Relaxed structures: YAl3

The amount of Ca in YAl3 was varied, by putting it in place of one Y atom in cells of 32 and 16 atoms. In each cell the atoms and the lattice relaxed.

YAl3 (Pm-3m), relaxed in WC (Quantum ESPRESSO):
{"group": "Pm-3m", "cell": {"a": 4.233}, "sites": [["Al", "3c", 0, 0.5, 0.5], ["Y", "1a", 0, 0, 0]]}

Ca substituting for Y in YAl3 (Pm-3m), 12.5% Ca, relaxed in r2SCAN (VASP):
{"group": "Pm-3m", "cell": {"a": 8.493}, "sites": [["Al", "12i", 0, 0.2499, 0.2499], ["Al", "12j", 0.2499, 0.2499, 0.5], ["Ca", "1a", 0, 0, 0], ["Y", "1b", 0.5, 0.5, 0.5], ["Y", "3c", 0, 0.5, 0.5], ["Y", "3d", 0, 0, 0.5]]}

Ca substituting for Y in YAl3 (Pm-3m), 12.5% Ca, relaxed in PBEsol (GPAW):
{"group": "Pm-3m", "cell": {"a": 8.455}, "sites": [["Al", "12i", 0, 0.25, 0.25], ["Al", "12j", 0.2498, 0.2498, 0.5], ["Ca", "1a", 0, 0, 0], ["Y", "1b", 0.5, 0.5, 0.5], ["Y", "3c", 0, 0.5, 0.5], ["Y", "3d", 0, 0, 0.5]]}

Ca substituting for Y in YAl3 (Pm-3m), 25% Ca, relaxed in r2SCAN (VASP):
{"group": "Im-3m", "cell": {"a": 8.501}, "sites": [["Al", "24h", 0, 0.2505, 0.2505], ["Ca", "2a", 0, 0, 0], ["Y", "6b", 0, 0, 0.5]]}

Ca substituting for Y in YAl3 (Pm-3m), 25% Ca, relaxed in PBEsol (GPAW):
{"group": "Im-3m", "cell": {"a": 8.462}, "sites": [["Al", "24h", 0, 0.2506, 0.2506], ["Ca", "2a", 0, 0, 0], ["Y", "6b", 0, 0, 0.5]]}

Ca substituting for Y in YAl3 (Pm-3m), 25% Ca, relaxed in WC (Quantum ESPRESSO):
{"group": "Im-3m", "cell": {"a": 8.479}, "sites": [["Al", "24h", 0, 0.2503, 0.2503], ["Ca", "2a", 0, 0, 0], ["Y", "6b", 0, 0, 0.5]]}
